Relaxed structures: SrRhNiGa2

Films of SrRhNiGa2 with (100) faces were cut to different thicknesses. Each has the bulk's composition, and bare surfaces. The in-plane lattice was held at the bulk's, and all atoms relaxed.

The (100) surface of SrRhNiGa2 (I-4m2), 4.1 Å film, relaxed in r2SCAN:
10
Lattice="4.1579 0 0 0 10.7847 0 0 0 15.057" pbc="T T F"
Ga 2.079 1.373 6.229
Ga 2.079 9.384 6.33
Sr 2.079 5.482 6.512
Ni 0 2.498 6.769
Rh 0 8.224 6.903
Rh 2.079 2.832 8.154
Ni 2.079 7.891 8.288
Sr 0 0.09 8.545
Ga 0 3.992 8.727
Ga 0 6.765 8.828

The (100) surface of SrRhNiGa2 (I-4m2), 4.1 Å film, relaxed in PBEsol:
10
Lattice="4.1097 0 0 0 10.7303 0 0 0 15.057" pbc="T T F"
Ga 2.055 1.358 6.213
Ga 2.055 9.352 6.295
Sr 2.055 5.447 6.542
Ni 0 2.498 6.782
Rh 0 8.171 6.897
Rh 2.055 2.806 8.16
Ni 2.055 7.863 8.275
Sr 0 0.082 8.515
Ga 0 3.987 8.762
Ga 0 6.723 8.844

The (100) surface of SrRhNiGa2 (I-4m2), 6.2 Å film, relaxed in r2SCAN:
15
Lattice="4.1579 0 0 0 10.7847 0 0 0 17.1139" pbc="T T F"
Ga 2.079 1.514 6.42
Sr 2.079 5.453 6.364
Ga 2.079 9.309 6.435
Rh 0 8.102 6.663
Ni 0 2.529 6.936
Rh 2.079 2.839 8.557
Ga 0 4.195 8.557
Ga 0 6.695 8.557
Ni 2.079 8.015 8.557
Sr 0 10.718 8.557
Ni 0 2.529 10.178
Rh 0 8.102 10.451
Ga 2.079 1.514 10.694
Sr 2.079 5.453 10.75
Ga 2.079 9.309 10.679

The (100) surface of SrRhNiGa2 (I-4m2), 6.2 Å film, relaxed in PBEsol:
15
Lattice="4.1097 0 0 0 10.7303 0 0 0 17.1139" pbc="T T F"
Ga 2.055 1.456 6.427
Sr 2.055 5.449 6.393
Ga 2.055 9.307 6.414
Rh 0 8.081 6.694
Ni 0 2.499 6.955
Rh 2.055 2.793 8.557
Ga 0 4.179 8.557
Ga 0 6.643 8.557
Ni 2.055 7.992 8.557
Sr 0 10.649 8.557
Ni 0 2.499 10.159
Rh 0 8.081 10.42
Ga 2.055 1.456 10.687
Sr 2.055 5.449 10.721
Ga 2.055 9.307 10.7

The (100) surface of SrRhNiGa2 (I-4m2), 8.2 Å film, relaxed in r2SCAN:
20
Lattice="4.1579 0 0 0 10.7847 0 0 0 19.1709" pbc="T T F"
Ga 2.079 1.942 6.248
Ga 2.079 8.98 6.325
Sr 2.079 5.383 6.391
Rh 0 7.855 6.687
Ni 0 2.751 6.926
Sr 0 0.003 8.161
Ni 2.079 7.96 8.542
Rh 2.079 2.851 8.586
Ga 0 4.123 8.822
Ga 0 6.681 8.761
Ga 2.079 9.516 10.349
Ga 2.079 1.288 10.41
Ni 0 2.568 10.629
Rh 0 8.244 10.584
Sr 2.079 5.396 11.01
Ni 2.079 8.143 12.245
Rh 2.079 2.463 12.484
Ga 0 3.588 12.846
Sr 0 10.776 12.779
Ga 0 7.335 12.922

The (100) surface of SrRhNiGa2 (I-4m2), 8.2 Å film, relaxed in PBEsol:
20
Lattice="4.1097 0 0 0 10.7303 0 0 0 19.1709" pbc="T T F"
Ga 2.055 1.783 6.269
Ga 2.055 9.042 6.334
Sr 2.055 5.373 6.438
Rh 0 7.873 6.72
Ni 0 2.707 6.923
Sr 0 10.723 8.233
Ni 2.055 7.945 8.543
Rh 2.055 2.812 8.556
Ga 0 4.111 8.8
Ga 0 6.649 8.765
Ga 2.055 1.284 10.406
Ga 2.055 9.476 10.371
Ni 0 2.58 10.628
Rh 0 8.177 10.615
Sr 2.055 5.358 10.938
Ni 2.055 8.072 12.248
Rh 2.055 2.508 12.451
Sr 0 0.008 12.732
Ga 0 3.677 12.837
Ga 0 7.148 12.902
